Relaxed structures: AuGaTe2

Biaxial strain was applied to AuGaTe2 in the (0001) plane. Positive strain is tensile. Indices refer to the conventional cell of the ordered crystal (P3m1). The atoms and the rest of the lattice relaxed, so that the only stress is the imposed one.

AuGaTe2 (P3m1), -2% biaxial strain in the (0001) plane, relaxed in LDA (VASP):
{"group": "P3m1", "cell": {"a": 4.304, "c": 7.183}, "sites": [["Au", "1c", "2/3", "1/3", 0.4918], ["Ga", "1b", "1/3", "2/3", 0.0186], ["Te", "1b", "1/3", "2/3", 0.3773], ["Te", "1c", "2/3", "1/3", 0.8674]]}

AuGaTe2 (P3m1), -1% biaxial strain in the (0001) plane, relaxed in LDA (VASP):
{"group": "P3m1", "cell": {"a": 4.348, "c": 7.117}, "sites": [["Au", "1c", "2/3", "1/3", 0.4859], ["Ga", "1b", "1/3", "2/3", 0.0186], ["Te", "1b", "1/3", "2/3", 0.3816], ["Te", "1c", "2/3", "1/3", 0.8689]]}

AuGaTe2 (P3m1), +1% biaxial strain in the (0001) plane, relaxed in LDA (VASP):
{"group": "P3m1", "cell": {"a": 4.436, "c": 6.999}, "sites": [["Au", "1c", "2/3", "1/3", 0.4756], ["Ga", "1b", "1/3", "2/3", 0.0183], ["Te", "1b", "1/3", "2/3", 0.3893], ["Te", "1c", "2/3", "1/3", 0.8719]]}

AuGaTe2 (P3m1), +2% biaxial strain in the (0001) plane, relaxed in LDA (VASP):
{"group": "P3m1", "cell": {"a": 4.48, "c": 6.947}, "sites": [["Au", "1c", "2/3", "1/3", 0.4715], ["Ga", "1b", "1/3", "2/3", 0.0178], ["Te", "1b", "1/3", "2/3", 0.3925], ["Te", "1c", "2/3", "1/3", 0.8732]]}

AuGaTe2 (P3m1), +2% biaxial strain in the (0001) plane, other dimensions held, relaxed in LDA (VASP):
{"group": "P3m1", "cell": {"a": 4.48, "c": 7.055}, "sites": [["Au", "1c", "2/3", "1/3", 0.4731], ["Ga", "1b", "1/3", "2/3", 0.0192], ["Te", "1b", "1/3", "2/3", 0.3905], ["Te", "1c", "2/3", "1/3", 0.8721]]}
